Relaxed structures from a DFT study of Mo on Si's site in HfSiO4 (I41/amd)

They can include metastable forms and reference structures, such as a clean host or a free molecule. Learned potentials proposed many of the starting structures, and made any amorphous part.

A periodic cell (Hf42MoO168Si41, atomic moments summing to 1.8 μB), relaxed in r2SCAN:
252
Lattice="-13.1625 0 5.9708 -6.5812 -13.1625 0 3.2906 3.2906 14.927" pbc="T T T"
O -4.505 -8.202 0.319
Si -3.288 -4.936 0.745
O -6.583 -12.825 0.924
O -6.582 -10.208 0.92
O -9.844 -12.73 1.836
O -3.292 -6.153 1.825
O -3.286 -3.719 1.825
Mo -6.585 -11.515 2.236
Si -6.579 -4.92 2.239
Hf -3.282 -1.64 2.241
O -7.794 -8.255 2.642
O -5.369 -8.253 2.641
O -1.21 -1.618 2.642
O -5.358 -1.638 2.654
O -11.969 -11.517 3.327
O -7.795 -4.93 3.317
O -5.363 -4.927 3.316
O -7.889 -11.517 3.557
Si -6.581 -8.233 3.728
Hf -9.869 -4.939 3.729
Hf -3.29 -4.934 3.728
Si -6.574 -1.642 3.734
Hf -9.925 -11.517 3.801
O -9.863 -7.011 4.147
O -3.299 -7.008 4.144
O -9.86 -2.866 4.138
O -3.281 -2.862 4.146
O -9.894 -9.441 4.16
O -3.311 -0.43 4.159
O -13.167 -9.452 4.813
O -6.581 -9.436 4.831
O -13.161 -7.024 4.81
O -6.581 -7.007 4.8
O -6.577 -2.86 4.81
O -6.582 -0.428 4.816
O 0 -0.437 4.832
Hf -13.185 -11.521 5.236
Si -9.876 -8.222 5.233
Hf -13.161 -4.963 5.22
Hf -6.582 -4.934 5.219
Si -9.866 -1.65 5.218
Si -3.293 -1.649 5.231
Hf -6.584 -11.518 5.323
O -17.669 -11.518 5.617
O -11.088 -4.942 5.636
O -8.656 -4.935 5.637
O -4.509 -4.932 5.633
O -2.073 -4.934 5.633
O -15.244 -11.519 5.651
O -11.117 -11.516 5.667
O -8.678 -11.514 5.738
O -15.238 -8.236 6.302
O -11.092 -8.22 6.313
O -8.66 -8.226 6.313
O -4.505 -8.227 6.309
O -11.084 -1.669 6.291
O -4.509 -1.652 6.31
O -8.654 -1.638 6.303
O -2.077 -1.644 6.311
Si -16.47 -11.517 6.722
Hf -13.165 -8.237 6.721
Hf -6.584 -8.221 6.717
Si -9.873 -4.934 6.717
Si -3.291 -4.932 6.709
Hf -13.159 -1.699 6.652
Hf -6.582 -1.647 6.72
Si -9.911 -11.513 6.765
O -13.167 -10.304 7.141
O -13.165 -6.17 7.131
O -6.586 -6.151 7.122
O -13.161 -3.745 7.126
O -6.588 -3.719 7.124
O -6.585 0.426 7.14
O -6.584 -10.293 7.163
O -0.001 0.423 7.163
O -16.489 -10.304 7.807
O -9.91 -10.293 7.835
O -9.874 -6.149 7.798
O -3.29 -6.149 7.786
O -9.875 -3.717 7.796
O -3.291 -3.717 7.791
O -9.906 0.432 7.807
O -3.329 0.428 7.833
Si -13.155 -11.521 8.218
Hf -16.459 -8.231 8.208
Hf -9.877 -8.221 8.22
Hf -3.289 -8.224 8.207
Si -13.163 -4.955 8.21
Si -6.587 -4.936 8.202
Hf -9.876 -1.641 8.209
Hf -3.293 -1.641 8.216
Si 0.001 1.646 8.235
O -14.384 -8.233 8.625
O -11.95 -8.227 8.63
O -7.8 -8.221 8.625
O -5.365 -8.222 8.622
O -11.949 -1.619 8.613
O -7.801 -1.644 8.622
O -5.369 -1.647 8.624
O -1.215 -1.648 8.622
O -14.365 -11.518 9.3
O -11.945 -11.516 9.304
O -14.379 -4.946 9.287
O -11.947 -4.946 9.288
O -7.801 -4.935 9.284
O -5.369 -4.936 9.274
O -1.22 1.646 9.304
O 1.226 1.646 9.294
O -18.442 -11.52 9.527
Hf -9.874 -11.511 9.723
Si -13.168 -8.23 9.705
Si -6.582 -8.225 9.702
Hf -9.874 -4.933 9.7
Hf -3.29 -4.923 9.679
Si -13.161 -1.64 9.7
Si -6.585 -1.643 9.702
Si 0.002 -1.646 9.7
Hf -16.407 -11.517 9.769
O -16.435 -9.441 10.128
O -9.868 -9.436 10.13
O -9.872 -7.005 10.119
O -3.292 -7 10.098
O -9.879 -2.862 10.116
O -3.291 -2.849 10.103
O -9.85 -0.432 10.129
O -3.287 -0.421 10.124
O -13.163 -9.444 10.788
O -6.584 -9.442 10.781
O -13.168 -7.012 10.783
O -6.585 -7.007 10.779
O -13.161 -2.865 10.77
O -6.588 -2.859 10.779
O -6.581 -0.428 10.784
O 0.001 -0.43 10.78
Si -16.452 -8.221 11.199
Si -9.872 -8.218 11.202
Si -3.295 -8.221 11.167
Hf -13.162 -4.938 11.19
Hf -6.584 -4.932 11.185
Si -9.868 -1.65 11.201
Si -3.288 -1.641 11.194
Hf -6.562 1.645 11.204
Hf 0.004 1.643 11.195
O -15.209 -11.52 11.634
O -11.089 -4.936 11.607
O -8.657 -4.934 11.604
O -4.511 -4.892 11.568
O -2.069 -4.893 11.568
O 2.076 1.601 11.58
O -4.498 1.652 11.618
O -2.068 1.652 11.617
O -17.648 -11.52 11.707
O -4.516 -8.221 12.241
O -15.236 -8.218 12.279
O -11.088 -8.218 12.28
O -8.655 -8.217 12.282
O -8.652 -1.654 12.281
O -11.084 -1.647 12.282
O -4.505 -1.638 12.272
O -2.071 -1.64 12.272
Si -3.29 -4.895 12.638
Hf -13.161 -8.226 12.69
Hf -6.588 -8.224 12.686
Si -9.872 -4.937 12.685
Hf -13.161 -1.651 12.688
Hf -6.578 -1.646 12.688
Hf 0.003 -1.648 12.682
Si -9.832 1.642 12.731
Si -3.281 1.656 12.695
O -13.145 -10.299 13.106
O -6.575 -10.303 13.096
O -13.156 -6.152 13.095
O -6.58 -6.149 13.092
O -13.157 -3.72 13.093
O -6.586 -3.718 13.093
O -6.564 0.428 13.105
O -0.002 0.427 13.096
O -3.291 -6.129 13.664
O -3.289 -3.691 13.739
O -16.409 -10.298 13.796
O -9.865 -10.291 13.772
O -9.87 -6.153 13.766
O -9.869 -3.724 13.766
O -9.827 0.42 13.8
O -3.283 0.438 13.77
Hf -3.294 -8.226 14.08
Hf -9.873 -8.222 14.186
Si -13.157 -4.936 14.173
Si -6.584 -4.933 14.173
Hf -9.866 -1.655 14.187
Hf -3.287 -1.624 14.175
Si -6.565 1.645 14.183
Si 0.001 1.642 14.176
O -14.377 -8.223 14.591
O -11.945 -8.224 14.595
O -7.801 -8.225 14.606
O -5.373 -8.226 14.574
O -11.943 -1.651 14.594
O -7.79 -1.656 14.595
O -5.358 -1.646 14.592
O -1.213 -1.64 14.591
O -14.376 -4.934 15.245
O -5.367 -4.915 15.246
O 1.218 1.622 15.249
O -11.943 -4.935 15.255
O -7.797 -4.945 15.258
O -7.778 1.642 15.262
O -5.35 1.645 15.263
O -1.212 1.655 15.26
Hf -3.291 -4.882 15.604
Si -13.163 -8.226 15.672
Si -6.576 -8.227 15.677
Hf -9.869 -4.941 15.671
Si -6.573 -1.652 15.673
Hf -9.855 1.632 15.674
Hf -3.282 1.655 15.678
O -16.453 -9.448 16.08
O -9.879 -9.439 16.092
O -9.88 -7.01 16.09
O -9.867 -2.876 16.084
O -3.288 -2.838 16.08
O -9.868 -0.448 16.086
O -3.286 -0.413 16.088
O -13.162 -9.444 16.749
O -13.164 -7.009 16.748
O -13.158 -2.862 16.749
O -6.554 -7.014 16.764
O -6.573 -2.868 16.753
O -6.572 -0.435 16.751
Si -9.888 -8.224 17.17
Hf -13.159 -4.934 17.156
Hf -6.576 -4.942 17.167
Si -9.868 -1.662 17.165
Hf -6.569 1.641 17.159
O -8.643 1.601 17.549
O -11.085 -4.942 17.576
O -8.652 -4.946 17.579
O -4.499 1.649 17.58
O -15.235 -8.222 18.21
O -11.104 -8.227 18.249
O -11.086 -1.664 18.243
O -8.651 -1.666 18.243
Si -9.865 1.603 18.618
Hf -13.167 -8.227 18.656
Si -9.87 -4.949 18.656
O -13.166 -6.15 19.064
O -13.154 -3.718 19.063
O -6.582 2.858 19.064
O -9.867 2.839 19.64
O -9.866 0.397 19.715
Si -13.159 -4.934 20.144
O -11.944 -1.651 20.562

A periodic cell (Hf42MoO168Si41, charge -2, atomic moments summing to 3.4 μB), relaxed in r2SCAN:
252
Lattice="-13.1625 0 5.9708 -6.5812 -13.1625 0 3.2906 3.2906 14.927" pbc="T T T"
O -4.498 -8.234 0.317
Si -3.283 -4.93 0.747
O -6.822 -10.191 0.838
O -6.734 -12.783 0.884
O -9.837 -12.736 1.817
O -3.289 -6.15 1.822
O -3.283 -3.716 1.831
Mo -6.104 -11.458 2.183
Si -6.573 -4.934 2.233
Hf -3.265 -1.626 2.238
O -5.366 -8.297 2.63
O -1.212 -1.647 2.642
O -7.805 -8.219 2.651
O -5.348 -1.639 2.657
O -11.941 -11.515 3.336
O -7.787 -4.935 3.318
O -5.356 -4.934 3.314
O -7.803 -11.497 3.522
Si -6.581 -8.254 3.716
Hf -9.864 -4.94 3.733
Hf -3.283 -4.934 3.723
Si -6.564 -1.645 3.738
Hf -9.757 -11.516 3.772
O -9.865 -2.868 4.147
O -9.878 -9.432 4.152
O -9.869 -7.002 4.156
O -3.298 -7.006 4.15
O -3.282 -2.87 4.152
O -3.286 -0.441 4.153
O -13.169 -9.438 4.822
O -6.548 -9.436 4.837
O -13.149 -7.009 4.812
O -6.563 -7.016 4.787
O -6.563 -2.868 4.807
O -6.584 -0.435 4.823
O -0.076 -0.493 4.89
Hf -13.19 -11.517 5.232
Si -9.87 -8.223 5.229
Hf -13.153 -4.936 5.237
Hf -6.575 -4.947 5.214
Si -3.288 -1.651 5.23
Si -9.863 -1.647 5.224
Hf -6.595 -11.545 5.267
O -17.665 -11.508 5.547
O -11.078 -4.935 5.64
O -8.647 -4.935 5.64
O -4.502 -4.936 5.632
O -2.066 -4.933 5.633
O -15.281 -11.512 5.675
O -11.127 -11.513 5.676
O -8.683 -11.529 5.741
O -15.227 -8.208 6.298
O -11.085 -8.221 6.314
O -8.654 -8.223 6.31
O -4.49 -8.218 6.329
O -8.643 -1.663 6.298
O -2.086 -1.667 6.328
O -11.077 -1.634 6.301
O -4.508 -1.646 6.307
Hf -13.162 -8.23 6.723
Hf -6.573 -8.242 6.707
Si -9.864 -4.928 6.72
Si -3.284 -4.931 6.708
Hf -13.17 -1.592 6.655
Hf -6.582 -1.646 6.721
Si -16.556 -11.516 6.764
Si -9.923 -11.514 6.756
O -13.155 -6.158 7.132
O -6.583 -6.159 7.116
O -13.15 -3.723 7.125
O -6.577 -3.725 7.119
O -6.58 0.423 7.148
O -13.164 -10.297 7.151
O -6.62 -10.281 7.171
O -0.006 0.414 7.171
O -16.369 -10.277 7.83
O -9.901 -10.295 7.835
O -9.866 -6.148 7.797
O -3.279 -6.145 7.785
O -9.868 -3.715 7.801
O -3.293 -3.715 7.788
O -9.785 0.406 7.822
O -3.325 0.431 7.837
Si -13.145 -11.52 8.221
Si -6.574 -11.512 8.22
Hf -16.454 -8.241 8.21
Hf -9.865 -8.225 8.217
Hf -3.28 -8.219 8.226
Si -13.156 -4.932 8.203
Si -6.584 -4.942 8.195
Hf -9.866 -1.619 8.223
Hf -3.285 -1.635 8.214
O -14.373 -8.214 8.63
O -11.938 -8.223 8.633
O -7.799 -8.212 8.626
O -5.36 -8.224 8.626
O -7.782 -1.667 8.619
O -1.209 -1.653 8.628
O -11.938 -1.579 8.635
O -5.355 -1.645 8.629
O -14.325 -11.527 9.332
O -11.921 -11.514 9.299
O -14.373 -4.946 9.284
O -11.94 -4.946 9.285
O -7.796 -4.936 9.28
O -5.365 -4.94 9.265
O -1.205 1.64 9.307
O 1.236 1.657 9.281
Hf -9.857 -11.509 9.721
Si -13.157 -8.224 9.707
Si -6.579 -8.223 9.699
Hf -9.87 -4.931 9.7
Hf -3.285 -4.918 9.67
Si -13.167 -1.631 9.701
Si -6.574 -1.645 9.703
Si 0.012 -1.645 9.7
O -18.335 -11.855 9.755
Hf -16.387 -11.52 9.817
O -16.434 -9.436 10.144
O -9.861 -9.435 10.134
O -9.87 -7.003 10.121
O -3.291 -6.991 10.099
O -9.875 -2.874 10.131
O -3.286 -2.84 10.099
O -3.277 -0.415 10.129
O -9.754 -0.45 10.157
O -13.152 -9.439 10.791
O -6.588 -9.441 10.775
O -13.157 -7.009 10.786
O -6.587 -7.003 10.772
O -13.144 -2.883 10.754
O -6.581 -2.861 10.778
O -6.567 -0.433 10.79
O 0.009 -0.429 10.777
Si -16.447 -8.216 11.21
Si -9.87 -8.216 11.204
Si -3.29 -8.207 11.184
Hf -13.155 -4.933 11.186
Hf -6.58 -4.933 11.18
Si -9.847 -1.662 11.216
Si -3.28 -1.637 11.195
Hf -6.547 1.646 11.201
Hf 0.013 1.647 11.187
O -2.064 -4.858 11.543
O -11.085 -4.941 11.609
O -8.656 -4.935 11.606
O -4.507 -4.864 11.55
O -4.489 1.653 11.62
O -2.061 1.651 11.618
O -15.187 -11.513 11.661
O -17.65 -11.402 11.838
O -4.529 -8.206 12.229
O -15.223 -8.211 12.282
O -11.088 -8.218 12.279
O -8.657 -8.214 12.284
O -8.64 -1.676 12.306
O -11.072 -1.636 12.285
O -4.498 -1.637 12.271
O -2.062 -1.638 12.27
Si -3.281 -4.869 12.616
Hf -13.154 -8.223 12.696
Hf -6.588 -8.225 12.687
Si -9.869 -4.937 12.688
Hf -13.162 -1.645 12.684
Hf -6.568 -1.645 12.693
Hf 0.01 -1.645 12.684
Si -3.272 1.654 12.698
Si -16.383 -11.491 12.772
O -13.132 -10.296 13.114
O -6.588 -10.311 13.083
O -13.146 -6.152 13.097
O -6.588 -6.136 13.082
O -13.148 -3.72 13.088
O -6.593 -3.712 13.084
O -6.551 0.429 13.111
O -0.003 0.424 13.09
O -3.27 -6.114 13.607
O -3.285 -3.678 13.724
O -16.321 -10.283 13.849
O -9.861 -10.292 13.774
O -9.873 -6.153 13.768
O -9.871 -3.723 13.768
O -9.791 0.429 13.82
O -3.276 0.435 13.771
Hf -3.339 -8.206 14.129
Hf -9.868 -8.222 14.197
Si -13.149 -4.934 14.17
Si -6.597 -4.924 14.167
Hf -9.858 -1.648 14.197
Hf -3.28 -1.634 14.19
Si -6.551 1.647 14.189
Si -0.004 1.641 14.169
O -5.436 -8.239 14.505
O -14.367 -8.211 14.599
O -11.941 -8.223 14.598
O -7.823 -8.224 14.619
O -11.933 -1.65 14.597
O -7.782 -1.653 14.607
O -5.354 -1.644 14.594
O -1.207 -1.631 14.593
O -14.371 -4.928 15.234
O -7.81 -4.941 15.249
O -5.388 -4.867 15.237
O 1.208 1.608 15.24
O -11.937 -4.93 15.255
O -7.757 1.638 15.274
O -5.334 1.645 15.265
O -1.215 1.652 15.254
Hf -3.309 -4.959 15.582
Si -13.154 -8.222 15.682
Si -6.569 -8.226 15.671
Hf -9.865 -4.945 15.679
Si -6.565 -1.651 15.682
Hf -9.844 1.644 15.687
Hf -3.273 1.658 15.686
O -16.456 -9.435 16.097
O -9.879 -9.438 16.102
O -9.883 -7.01 16.1
O -9.86 -2.874 16.09
O -3.279 -2.844 16.073
O -9.862 -0.447 16.094
O -3.281 -0.413 16.095
O -13.149 -9.445 16.748
O -13.149 -6.997 16.744
O -6.551 -7.002 16.737
O -13.146 -2.859 16.75
O -6.576 -2.864 16.762
O -6.556 -0.432 16.757
Si -9.858 -8.224 17.192
Hf -6.561 -4.952 17.165
Hf -13.154 -4.934 17.155
Si -9.862 -1.66 17.172
Hf -6.562 1.648 17.167
O -11.081 1.593 17.547
O -8.64 1.591 17.545
O -11.078 -4.927 17.581
O -8.647 -4.94 17.581
O -4.49 1.642 17.586
O -15.223 -8.208 18.197
O -11.081 -1.659 18.247
O -8.645 -1.658 18.248
O -11.091 -8.224 18.262
Si -9.861 1.603 18.618
Hf -13.169 -8.223 18.681
Si -9.861 -4.937 18.663
O -13.148 -6.13 19.047
O -13.16 -3.709 19.069
O -6.568 2.847 19.057
O -9.862 2.847 19.614
O -9.862 0.404 19.715
Si -13.153 -4.931 20.144
O -11.939 -1.647 20.564

A periodic cell (Hf42MoO168Si41, charge -4, atomic moments summing to 1.7 μB), relaxed in r2SCAN:
252
Lattice="-13.1625 0 5.9708 -6.5812 -13.1625 0 3.2906 3.2906 14.927" pbc="T T T"
O -4.483 -8.287 0.327
Si -3.283 -4.978 0.764
O -6.656 -12.762 0.949
O -6.703 -10.215 0.985
O -9.883 -12.741 1.822
O -3.26 -3.732 1.818
O -3.312 -6.184 1.85
Si -6.577 -4.936 2.237
Hf -3.186 -1.638 2.252
Mo -6.119 -11.529 2.506
O -5.395 -8.073 2.648
O -5.332 -1.651 2.647
O -1.15 -1.406 2.596
O -7.826 -8.221 2.674
O -11.947 -11.514 3.325
O -7.8 -4.938 3.313
O -5.369 -4.925 3.324
O -7.878 -11.504 3.471
Si -6.59 -8.208 3.731
Hf -3.27 -4.976 3.716
Hf -9.87 -4.945 3.729
Si -6.545 -1.65 3.726
Hf -9.825 -11.523 3.773
O -9.841 -2.878 4.13
O -3.252 -2.878 4.135
O -9.904 -9.434 4.161
O -9.878 -7.004 4.162
O -3.296 -6.995 4.194
O -3.29 -0.446 4.165
O -13.187 -9.435 4.82
O -6.558 -9.409 4.834
O -13.088 -6.99 4.799
O -6.609 -6.995 4.827
O -6.58 -2.868 4.803
O -6.542 -0.437 4.807
O -0.107 -0.477 4.966
Hf -13.164 -11.519 5.209
Si -9.885 -8.224 5.239
Hf -13.164 -4.934 5.245
Hf -6.575 -4.937 5.221
Si -9.853 -1.653 5.201
Si -3.284 -1.673 5.226
Hf -6.663 -11.541 5.277
O -15.208 -11.737 5.523
O -11.077 -4.919 5.635
O -8.65 -4.938 5.639
O -17.608 -11.453 5.654
O -11.127 -11.54 5.667
O -8.717 -11.503 5.733
O -2.083 -4.956 5.661
O -4.521 -4.928 5.655
O -15.18 -7.978 6.216
O -11.094 -8.215 6.325
O -8.666 -8.234 6.318
O -4.491 -8.241 6.318
O -11.066 -1.651 6.266
O -4.521 -1.677 6.294
O -8.636 -1.639 6.278
O -2.122 -1.67 6.358
Si -16.336 -11.461 6.698
Hf -13.195 -8.218 6.739
Hf -6.574 -8.24 6.712
Si -9.866 -4.925 6.719
Si -3.299 -4.945 6.723
Hf -13.161 -1.606 6.651
Hf -6.576 -1.637 6.716
Si -9.941 -11.52 6.766
O -13.097 -10.306 7.135
O -6.586 -6.158 7.137
O -13.124 -6.13 7.134
O -13.182 -3.71 7.118
O -6.594 -3.721 7.133
O -6.602 0.424 7.148
O -6.587 -10.284 7.182
O 0.004 0.397 7.191
O -15.755 -10.119 7.353
O -9.926 -10.299 7.84
O -3.309 -6.158 7.811
O -9.869 -6.146 7.795
O -9.854 -3.707 7.789
O -3.298 -3.738 7.818
O -3.348 0.424 7.84
O -9.816 0.487 7.797
Si -13.192 -11.511 8.225
Hf -16.501 -8.431 8.201
Hf -9.886 -8.223 8.22
Hf -3.284 -8.229 8.231
Si -13.156 -4.904 8.218
Si -6.59 -4.939 8.209
Hf -3.276 -1.655 8.216
Hf -9.884 -1.611 8.187
Si -0.012 1.627 8.222
O -17.689 -10.463 8.525
O -14.375 -8.19 8.606
O -11.942 -8.217 8.645
O -7.805 -8.222 8.633
O -5.363 -8.221 8.635
O -5.361 -1.653 8.626
O -11.894 -1.622 8.578
O -7.791 -1.647 8.619
O -1.238 -1.674 8.653
O -14.384 -11.534 9.335
O -11.963 -11.526 9.307
O -14.376 -4.943 9.286
O -11.927 -4.926 9.278
O -7.803 -4.942 9.292
O -5.373 -4.94 9.285
Si -13.002 -0.628 9.329
O -1.232 1.644 9.308
O 1.204 1.651 9.308
Si -13.18 -8.212 9.707
Si -6.585 -8.23 9.705
Hf -9.893 -4.928 9.705
Hf -3.289 -4.942 9.702
Si 0.003 -1.665 9.687
Si -6.581 -1.647 9.699
Hf -3.312 1.64 9.722
Hf -16.55 -11.533 9.782
O -9.869 -9.445 10.136
O -9.862 -7.011 10.122
O -3.291 -7.017 10.128
O -9.842 -2.888 10.122
O -3.299 -2.866 10.124
O -9.871 -0.465 10.117
O -3.298 -0.429 10.136
O -16.288 -9.434 10.18
O -13.171 -9.448 10.778
O -6.589 -9.448 10.782
O -13.166 -7.029 10.808
O -6.584 -7.01 10.781
O -6.583 -2.868 10.774
O -6.574 -0.441 10.791
O 0 -0.445 10.773
O -13.15 -2.939 10.942
Hf -13.188 -11.513 11.188
Si -16.416 -8.209 11.221
Si -9.865 -8.223 11.204
Si -3.28 -8.232 11.216
Hf -6.585 -4.939 11.189
Hf -13.165 -4.83 11.222
Si -9.868 -1.674 11.195
Si -3.291 -1.65 11.202
Hf -0.005 1.631 11.186
O -17.676 -11.509 11.625
O -11.071 -4.955 11.616
O -8.645 -4.943 11.621
O -4.513 -4.898 11.582
O -2.076 -4.914 11.584
O -4.514 1.642 11.616
O -2.082 1.639 11.618
O 2.074 1.607 11.584
O -15.219 -11.54 11.682
O -15.23 -8.202 12.335
O -11.075 -8.231 12.285
O -8.647 -8.223 12.28
O -4.518 -8.227 12.258
O -11.056 -1.658 12.298
O -8.643 -1.656 12.272
O -4.508 -1.651 12.278
O -2.073 -1.642 12.276
Hf -13.173 -1.749 12.584
Hf -13.156 -8.216 12.678
Hf -6.565 -8.234 12.698
Si -9.866 -4.946 12.694
Si -3.291 -4.905 12.657
Hf 0 -1.659 12.682
Hf -6.582 -1.644 12.687
Si -9.883 1.641 12.71
Si -3.298 1.639 12.694
O -13.145 -10.299 13.107
O -6.586 -10.32 13.088
O -6.58 -6.145 13.094
O -6.588 -3.717 13.094
O -6.563 0.421 13.11
O -0.015 0.415 13.083
O -13.142 -6.2 13.153
O -13.158 -3.762 13.213
O -3.296 -6.134 13.678
O -3.284 -3.698 13.742
O -16.466 -10.305 13.791
O -9.871 -10.305 13.768
O -9.866 -6.162 13.772
O -9.868 -3.735 13.78
O -9.891 0.425 13.789
O -3.294 0.424 13.772
Hf -9.863 -8.232 14.185
Hf -3.293 -8.203 14.241
Si -13.154 -4.998 14.228
Si -6.585 -4.932 14.176
Hf -9.893 -1.655 14.181
Hf -3.283 -1.654 14.198
Si -6.568 1.645 14.178
Si -0.009 1.625 14.169
O -5.409 -8.232 14.547
O -14.376 -8.24 14.62
O -11.932 -8.238 14.61
O -7.807 -8.229 14.604
O -11.922 -1.679 14.619
O -7.8 -1.654 14.594
O -5.369 -1.651 14.591
O -1.211 -1.653 14.601
O -7.805 -4.942 15.25
O -7.791 1.637 15.247
O -1.218 1.64 15.247
O 1.213 1.595 15.228
O -14.379 -4.994 15.291
O -11.936 -4.988 15.304
O -5.378 -4.898 15.252
O -5.353 1.64 15.262
Hf -3.29 -4.984 15.639
Si -13.152 -8.235 15.683
Si -6.573 -8.232 15.68
Hf -9.867 -4.942 15.688
Si -6.584 -1.659 15.671
Hf -9.878 1.633 15.672
Hf -3.262 1.647 15.686
O -16.445 -9.452 16.104
O -9.852 -9.443 16.084
O -9.855 -7.011 16.082
O -9.85 -2.875 16.097
O -3.312 -2.832 16.063
O -9.87 -0.444 16.086
O -3.287 -0.414 16.097
O -13.152 -9.462 16.743
O -6.582 -7.004 16.744
O -6.572 -0.438 16.742
O -13.154 -7.022 16.765
O -13.156 -2.876 16.751
O -6.592 -2.869 16.756
Si -9.853 -8.225 17.163
Hf -6.569 -4.956 17.168
Hf -13.158 -4.947 17.184
Si -9.867 -1.655 17.17
Hf -6.569 1.637 17.154
O -8.65 1.593 17.537
O -8.65 -4.952 17.579
O -11.075 -4.907 17.598
O -4.483 1.65 17.58
O -15.215 -8.227 18.243
O -11.088 -8.225 18.205
O -11.088 -1.664 18.242
O -8.645 -1.64 18.239
Si -9.862 1.617 18.622
Hf -13.157 -8.245 18.671
Si -9.856 -4.93 18.672
O -13.233 -3.723 19.044
O -6.604 2.825 19.021
O -13.094 -6.148 19.08
O -9.853 2.851 19.642
O -9.864 0.405 19.701
Si -13.134 -4.916 20.152
O -11.951 -1.673 20.557
